NaLiSbNbO6 (R3)

NaLiSbNbO6 was built from Li2TaNbO6 (R3; itself made from LiNbO3 by substitution) by replacing Ta by Sb, then replacing 50% of the Li by Na in an ordered pattern.

How was it computed?
Structure relaxed by PBE in our DFT code. Also run on that structure: the hybrid PBE0 (VASP). Relaxed separately: the machine-learned potential SevenNet-l3i5+D3(BJ).

Computing times, on virtual CPUs of a shared Intel Xeon (Granite Rapids) server
Method | k-points | One run
PBE (our DFT code) | 6×6×6 | 62 s on 1 CPU
r2SCAN (our DFT code) | 6×6×6 | 36 s on 1 CPU
PBE0 (VASP) | 3×3×3 | not given
SevenNet-l3i5+D3(BJ) | n/a | under 1 s on 1 CPU
One run is the wall time to compute the 10-atom cell from scratch, at fixed geometry with those k-points, plus any analysis of its bands, orbitals and charges, which differs between methods.

The PBE0 k-mesh misses a band edge, which was reached by a step of 0.50 eV along the PBE bands.

Where are the atoms?
data_NaLiSbNbO6
_symmetry_space_group_name_H-M 'R3'
_symmetry_Int_Tables_number 146
_cell_length_a 5.372
_cell_length_b 5.372
_cell_length_c 13.793
_cell_angle_alpha 90
_cell_angle_beta 90
_cell_angle_gamma 120
loop_
_atom_site_label
_atom_site_fract_x
_atom_site_fract_y
_atom_site_fract_z
Li1 0 0 0.7257
Na1 0 0 0.2435
O1 0.0077 0.4244 0.2641
O2 0.2764 0.3296 0.0946
Nb1 0 0 0.0065
Sb1 0 0 0.5045

What does the calculation predict?
Property | Method and value
Band gap (eV) | PBE gives 2.64, PBE0 gives 4.85
Formation energy (eV/atom) | PBE gives −2.029, SevenNet-l3i5+D3(BJ) gives −2.087
Volume per atom (Å³) | PBE gives 11.49, SevenNet-l3i5+D3(BJ) gives 11.31
Bulk modulus (GPa) | SevenNet-l3i5+D3(BJ) gives 142
Harmonic-mean electron mass (m_e) | PBE gives 0.603

In PBE the gap is indirect; the valence edge is mainly O p; the conduction edge is mainly Nb d, Sb s and O p.

What is known of its stability?
At 0 K, SevenNet-l3i5+D3(BJ) finds no imaginary vibration in a supercell of 80 atoms.